Relaxed structures: As2O5

Biaxial strain was applied to As2O5 in the (100) plane. Positive strain is tensile. The atoms and the rest of the lattice relaxed, so that the only stress is the imposed one.

As2O5 (Fdd2), -2.4% biaxial strain in the (100) plane, relaxed in PBEsol (VASP):
{"group": "Fdd2", "cell": {"a": 8.786, "b": 17.32, "c": 5.53}, "sites": [["As", "16b", 0.094, 0.0732, 0.6019], ["O", "8a", 0, 0, 0.7676], ["O", "16b", 0.0498, 0.3546, 0.1015], ["O", "16b", 0.0829, 0.3017, 0.5908]]}

As2O5 (Fdd2), -1.2% biaxial strain in the (100) plane, relaxed in PBEsol (VASP):
{"group": "Fdd2", "cell": {"a": 8.698, "b": 17.533, "c": 5.598}, "sites": [["As", "16b", 0.0931, 0.0734, 0.6017], ["O", "8a", 0, 0, 0.7634], ["O", "16b", 0.0514, 0.3549, 0.1002], ["O", "16b", 0.0815, 0.3026, 0.5944]]}

As2O5 (Fdd2), +1.2% biaxial strain in the (100) plane, relaxed in PBEsol (VASP):
{"group": "Fdd2", "cell": {"a": 8.538, "b": 17.959, "c": 5.734}, "sites": [["As", "16b", 0.0904, 0.0738, 0.6011], ["O", "8a", 0, 0, 0.7559], ["O", "16b", 0.056, 0.3556, 0.0973], ["O", "16b", 0.0795, 0.3042, 0.6017]]}

As2O5 (Fdd2), +2.4% biaxial strain in the (100) plane, relaxed in PBEsol (VASP):
{"group": "Fdd2", "cell": {"a": 8.462, "b": 18.172, "c": 5.802}, "sites": [["As", "16b", 0.0888, 0.074, 0.6008], ["O", "8a", 0, 0, 0.7522], ["O", "16b", 0.0587, 0.356, 0.0958], ["O", "16b", 0.0786, 0.305, 0.6053]]}

As2O5 (Fdd2), +2.4% biaxial strain in the (100) plane, other dimensions held, relaxed in PBEsol (VASP):
{"group": "Fdd2", "cell": {"a": 8.614, "b": 18.172, "c": 5.802}, "sites": [["As", "16b", 0.0845, 0.0746, 0.6004], ["O", "8a", 0, 0, 0.7531], ["O", "16b", 0.0656, 0.3579, 0.0946], ["O", "16b", 0.0822, 0.3057, 0.6065]]}
